Computed properties of Mg6ZnHg3S2Te8 (Cm)

This crystal was modelled from Cd3Zn2STe4 (R3m; itself made from CdTe by substitution) by replacing Cd by Mg, then replacing 75% of the Zn by Hg in an ordered pattern.

Structure relaxed by PBEsol in our DFT code. Relaxed separately: the machine-learned potential PET-MAD-S 1.6+D3(BJ).

Computing times, on virtual CPUs of a shared AMD EPYC server
Method | k-points | One run
PBEsol (our DFT code) | 5×3×5 | 2.7 min on 2 CPUs
HSE06 (VASP) | 3×2×3 | not given
PET-MAD-S 1.6+D3(BJ) | n/a | under 1 s on 1 CPU
One run is the wall time to compute the 20-atom cell from scratch, at fixed geometry with those k-points, plus any analysis of its bands, orbitals and charges, which differs between methods.

The formation energy's elemental references include the S8 molecule.

Monoclinic, Cm (No. 8), with a = 36.360 Å, b = 4.441 Å, c = 7.712 Å, β = 93.9°
S 2a (0.9224, 0, 0.953), 2a (0.4249, 0, 0.497)
Hg 2a (0.9078, 0, 0.308), 2a (0.3039, 0, 0.092), 2a (0.8046, 0, 0.607)
Zn 2a (0.4090, 0, 0.799)
Mg 2a (0.9894, 0, 0.993), 2a (0.4918, 0, 0.502), 2a (0.6997, 0, 0.900), 2a (0.2001, 0, 0.400), 2a (0.0964, 0, 0.698), 2a (0.5940, 0, 0.199)
Te 2a (0.8311, 0, 0.277), 2a (0.3357, 0, 0.777), 2a (0.2271, 0, 0.075), 2a (0.7276, 0, 0.577), 2a (0.6234, 0, 0.877), 2a (0.1234, 0, 0.372), 2a (0.0204, 0, 0.675), 2a (0.5173, 0, 0.172)

At 0 K, PET-MAD-S 1.6+D3(BJ) finds a vibration that is very soft or unstable.

Property | PBEsol | PET-MAD-S 1.6+D3(BJ)
Formation energy (eV/atom) | −0.588 | −0.774
Volume per atom (Å³) | 31.06 | 31.07

It has no band gap in PBEsol. r2SCAN in our DFT code has no result, as it relaxes the crystal to another structure. The hybrid HSE06 in our DFT code has no result, as it relaxes the crystal to another structure.